Monoclinic Zr2TaSeS4Te from first principles

This crystal was modelled from Zr2TaSe5Te (Cm; itself made from ZrSe2 by substitution) by replacing 80% of the Se by S in an ordered pattern.

Structure relaxed by r2SCAN+D3(BJ) in a DFT program. Relaxed separately: the hybrid HSE06+D3(BJ).

Computing times, on virtual CPUs of a shared AMD EPYC server
Method | k-points | One run
r2SCAN+D3(BJ) | 9×5×9 | 3.7 min on 1 CPU
HSE06+D3(BJ) | 9×5×9 | 67 s on 12 CPUs
One run is the wall time to compute the 9-atom cell from scratch, at fixed geometry with those k-points, plus any analysis of its bands, orbitals and charges, which differs between methods.

The formation energy's elemental references include the S8 molecule. HSE06+D3(BJ): In tests on layered crystals, this functional made a layer's own lattice about 1% too small, and put the layers about 3% too close. HSE06+D3(BJ) tends to make a metal's bands too wide and its moments too large, so a GGA is often nearer to measurement. The density of states is a broadened average over interpolated bands, and can be 20% or more from the value at the Fermi level itself.

{"space_group": "Cm (No. 8)", "abc_angstrom": [18.823, 3.617, 6.252], "angles": [90, 90.61, 90], "sites": [["S", "2a", 0.5493, 0, 0.222], ["Se", "2a", 0.448, 0, 0.7316], ["S", "2a", 0.1063, 0, 0.7612], ["S", "2a", 0.8968, 0, 0.2278], ["S", "2a", 0.7766, 0, 0.7715], ["Zr", "2a", 0.6628, 0, 0.9919], ["Zr", "2a", 0.3365, 0, 0.996], ["Te", "2a", 0.2233, 0, 0.3044], ["Ta", "2a", 0.0004, 0, 0.9936]]}

Property | Method and value
Formation energy (eV/atom) | r2SCAN+D3(BJ) gives −1.444, HSE06+D3(BJ) gives −1.419
Volume per atom (Å³) | r2SCAN+D3(BJ) gives 23.65, HSE06+D3(BJ) gives 21.82
Bulk modulus (GPa) | r2SCAN+D3(BJ) gives 34
Density of states within 0.4 eV of E_F (states/eV per atom) | r2SCAN+D3(BJ) gives 0.38, HSE06+D3(BJ) gives 0.29

It has no band gap in r2SCAN+D3(BJ), and the states at the Fermi level are mainly Ta d and Zr d. It has none in HSE06+D3(BJ) either.

At 0 K, rVV10 in a DFT program finds no imaginary vibration at the zone centre. Its r2SCAN+D3(BJ) energy of mixing from Zr2TaSe5Te and Zr2TaS5Te in the Cm structure is −4 meV/atom.